Relaxed structures: Sc2Ge2Se5

In Sc2Ge2Se5, a fraction x of the Sc atoms was replaced by Sb. Every composition used one cell of 9 atoms with 2 of these sites, and the atoms and the lattice relaxed.

Sb2Ge2Se5 (P-3m1), relaxed in rVV10:
{"group": "P-3m1", "cell": {"a": 4.094, "c": 16.265}, "sites": [["Ge", "2d", "1/3", "2/3", 0.8981], ["Sb", "2c", 0, 0, 0.3213], ["Se", "1a", 0, 0, 0], ["Se", "2d", "1/3", "2/3", 0.2012], ["Se", "2d", "1/3", "2/3", 0.5822]]}
